Relaxed structures: KNaMg2P2

In KNaMg2P2, every Na atom was replaced by Rb or Cs. Each began in the structure of KNaMg2P2, and the atoms and the lattice relaxed within its symmetry.

KNaMg2P2 (P4mm), relaxed in r2SCAN (VASP):
{"group": "P4mm", "cell": {"a": 4.373, "c": 7.277}, "sites": [["K", "1a", 0, 0, 0.9999], ["Mg", "2c", 0, 0.5, 0.6308], ["Na", "1b", 0.5, 0.5, 0.2766], ["P", "1a", 0, 0, 0.4361], ["P", "1b", 0.5, 0.5, 0.8264]]}

KRbMg2P2 (P4mm), relaxed in r2SCAN (VASP):
{"group": "P4mm", "cell": {"a": 4.465, "c": 7.788}, "sites": [["K", "1a", 0, 0, 0.9855], ["Mg", "2c", 0, 0.5, 0.6358], ["P", "1a", 0, 0, 0.4586], ["P", "1b", 0.5, 0.5, 0.815], ["Rb", "1b", 0.5, 0.5, 0.27]]}

KRbMg2P2 (P4mm), relaxed in PBEsol (VASP):
{"group": "P4mm", "cell": {"a": 4.444, "c": 7.724}, "sites": [["K", "1a", 0, 0, 0.9852], ["Mg", "2c", 0, 0.5, 0.6355], ["P", "1a", 0, 0, 0.4542], ["P", "1b", 0.5, 0.5, 0.8184], ["Rb", "1b", 0.5, 0.5, 0.2717]]}

KCsMg2P2 (P4mm), relaxed in r2SCAN (VASP):
{"group": "P4mm", "cell": {"a": 4.469, "c": 8.281}, "sites": [["Cs", "1b", 0.5, 0.5, 0.2687], ["K", "1a", 0, 0, 0.9647], ["Mg", "2c", 0, 0.5, 0.6401], ["P", "1a", 0, 0, 0.4762], ["P", "1b", 0.5, 0.5, 0.8108]]}

KCsMg2P2 (P4mm), relaxed in PBEsol (VASP):
{"group": "P4mm", "cell": {"a": 4.45, "c": 8.123}, "sites": [["Cs", "1b", 0.5, 0.5, 0.2706], ["K", "1a", 0, 0, 0.9687], ["Mg", "2c", 0, 0.5, 0.6391], ["P", "1a", 0, 0, 0.4687], ["P", "1b", 0.5, 0.5, 0.8144]]}
